Relaxed structures: TiNbO4

A uniaxial stress strained TiNbO4 along [001]. Positive strain is tensile. The atoms and the rest of the lattice relaxed, so that the only stress is the imposed one.

TiNbO4 (I-4m2), spin-polarized, relaxed in PBEsol (our DFT code):
{"group": "I-4m2", "cell": {"a": 3.901, "c": 9.568}, "sites": [["Nb", "2a", 0, 0, 0], ["O", "4e", 0, 0, 0.2105], ["O", "4f", 0, 0.5, 0.5401], ["Ti", "2d", 0, 0.5, 0.75]]}

TiNbO4 (I-4m2), spin-polarized, relaxed in AM05 (VASP):
{"group": "I-4m2", "cell": {"a": 3.916, "c": 9.694}, "sites": [["Nb", "2a", 0, 0, 0], ["O", "4e", 0, 0, 0.2103], ["O", "4f", 0, 0.5, 0.5431], ["Ti", "2d", 0, 0.5, 0.75]]}

TiNbO4 (I-4m2), spin-polarized, relaxed in r2SCAN-L (VASP):
{"group": "I-4m2", "cell": {"a": 3.912, "c": 9.724}, "sites": [["Nb", "2a", 0, 0, 0], ["O", "4e", 0, 0, 0.2073], ["O", "4f", 0, 0.5, 0.5418], ["Ti", "2d", 0, 0.5, 0.75]]}

TiNbO4 (I-4m2), spin-polarized, relaxed in HSE06 (our DFT code):
{"group": "I-4m2", "cell": {"a": 3.899, "c": 9.813}, "sites": [["Nb", "2a", 0, 0, 0], ["O", "4e", 0, 0, 0.1999], ["O", "4f", 0, 0.5, 0.5397], ["Ti", "2d", 0, 0.5, 0.75]]}

TiNbO4 (I-4m2), -2% uniaxial strain along [001], spin-polarized, relaxed in PBEsol (our DFT code):
{"group": "I-4m2", "cell": {"a": 3.92, "c": 9.376}, "sites": [["Nb", "2a", 0, 0, 0], ["O", "4e", 0, 0, 0.2141], ["O", "4f", 0, 0.5, 0.5368], ["Ti", "2d", 0, 0.5, 0.75]]}

TiNbO4 (I-4m2), -2% uniaxial strain along [001], spin-polarized, relaxed in r2SCAN (our DFT code):
{"group": "I-4m2", "cell": {"a": 3.925, "c": 9.547}, "sites": [["Nb", "2a", 0, 0, 0], ["O", "4e", 0, 0, 0.2091], ["O", "4f", 0, 0.5, 0.5395], ["Ti", "2d", 0, 0.5, 0.75]]}

TiNbO4 (I-4m2), -1% uniaxial strain along [001], spin-polarized, relaxed in PBEsol (our DFT code):
{"group": "I-4m2", "cell": {"a": 3.911, "c": 9.472}, "sites": [["Nb", "2a", 0, 0, 0], ["O", "4e", 0, 0, 0.2122], ["O", "4f", 0, 0.5, 0.5385], ["Ti", "2d", 0, 0.5, 0.75]]}

TiNbO4 (I-4m2), -1% uniaxial strain along [001], spin-polarized, relaxed in r2SCAN (our DFT code):
{"group": "I-4m2", "cell": {"a": 3.915, "c": 9.645}, "sites": [["Nb", "2a", 0, 0, 0], ["O", "4e", 0, 0, 0.2075], ["O", "4f", 0, 0.5, 0.5407], ["Ti", "2d", 0, 0.5, 0.75]]}

TiNbO4 (I-4m2), -1% uniaxial strain along [001], spin-polarized, relaxed in HSE06 (our DFT code):
{"group": "I-4m2", "cell": {"a": 3.91, "c": 9.711}, "sites": [["Nb", "2a", 0, 0, 0], ["O", "4e", 0, 0, 0.2014], ["O", "4f", 0, 0.5, 0.5387], ["Ti", "2d", 0, 0.5, 0.75]]}

TiNbO4 (I-4m2), +1% uniaxial strain along [001], spin-polarized, relaxed in PBEsol (our DFT code):
{"group": "I-4m2", "cell": {"a": 3.891, "c": 9.663}, "sites": [["Nb", "2a", 0, 0, 0], ["O", "4e", 0, 0, 0.2088], ["O", "4f", 0, 0.5, 0.5415], ["Ti", "2d", 0, 0.5, 0.75]]}

TiNbO4 (I-4m2), +1% uniaxial strain along [001], spin-polarized, relaxed in r2SCAN (our DFT code):
{"group": "I-4m2", "cell": {"a": 3.893, "c": 9.84}, "sites": [["Nb", "2a", 0, 0, 0], ["O", "4e", 0, 0, 0.2046], ["O", "4f", 0, 0.5, 0.543], ["Ti", "2d", 0, 0.5, 0.75]]}

TiNbO4 (I-4m2), +1% uniaxial strain along [001], spin-polarized, relaxed in HSE06 (our DFT code):
{"group": "I-4m2", "cell": {"a": 3.889, "c": 9.907}, "sites": [["Nb", "2a", 0, 0, 0], ["O", "4e", 0, 0, 0.1985], ["O", "4f", 0, 0.5, 0.5405], ["Ti", "2d", 0, 0.5, 0.75]]}

TiNbO4 (I-4m2), +2% uniaxial strain along [001], spin-polarized, relaxed in PBEsol (our DFT code):
{"group": "I-4m2", "cell": {"a": 3.88, "c": 9.759}, "sites": [["Nb", "2a", 0, 0, 0], ["O", "4e", 0, 0, 0.2073], ["O", "4f", 0, 0.5, 0.5428], ["Ti", "2d", 0, 0.5, 0.75]]}

TiNbO4 (I-4m2), +2% uniaxial strain along [001], spin-polarized, relaxed in AM05 (VASP):
{"group": "I-4m2", "cell": {"a": 3.894, "c": 9.887}, "sites": [["Nb", "2a", 0, 0, 0], ["O", "4e", 0, 0, 0.2072], ["O", "4f", 0, 0.5, 0.5459], ["Ti", "2d", 0, 0.5, 0.75]]}

TiNbO4 (I-4m2), +2% uniaxial strain along [001], spin-polarized, relaxed in r2SCAN (our DFT code):
{"group": "I-4m2", "cell": {"a": 3.881, "c": 9.937}, "sites": [["Nb", "2a", 0, 0, 0], ["O", "4e", 0, 0, 0.2032], ["O", "4f", 0, 0.5, 0.5441], ["Ti", "2d", 0, 0.5, 0.75]]}

TiNbO4 (I-4m2), +2% uniaxial strain along [001], spin-polarized, relaxed in r2SCAN-L (VASP):
{"group": "I-4m2", "cell": {"a": 3.89, "c": 9.921}, "sites": [["Nb", "2a", 0, 0, 0], ["O", "4e", 0, 0, 0.2044], ["O", "4f", 0, 0.5, 0.5441], ["Ti", "2d", 0, 0.5, 0.75]]}

TiNbO4 (I-4m2), +2% uniaxial strain along [001], spin-polarized, relaxed in HSE06 (our DFT code):
{"group": "I-4m2", "cell": {"a": 3.88, "c": 10.005}, "sites": [["Nb", "2a", 0, 0, 0], ["O", "4e", 0, 0, 0.197], ["O", "4f", 0, 0.5, 0.5413], ["Ti", "2d", 0, 0.5, 0.75]]}

TiNbO4 (I-4m2), +2% uniaxial strain along [001], other dimensions held, spin-polarized, relaxed in PBEsol (our DFT code):
{"group": "I-4m2", "cell": {"a": 3.901, "c": 9.759}, "sites": [["Nb", "2a", 0, 0, 0], ["O", "4e", 0, 0, 0.2071], ["O", "4f", 0, 0.5, 0.5426], ["Ti", "2d", 0, 0.5, 0.75]]}

TiNbO4 (I-4m2), +2% uniaxial strain along [001], other dimensions held, spin-polarized, relaxed in r2SCAN (our DFT code):
{"group": "I-4m2", "cell": {"a": 3.904, "c": 9.937}, "sites": [["Nb", "2a", 0, 0, 0], ["O", "4e", 0, 0, 0.2029], ["O", "4f", 0, 0.5, 0.5437], ["Ti", "2d", 0, 0.5, 0.75]]}
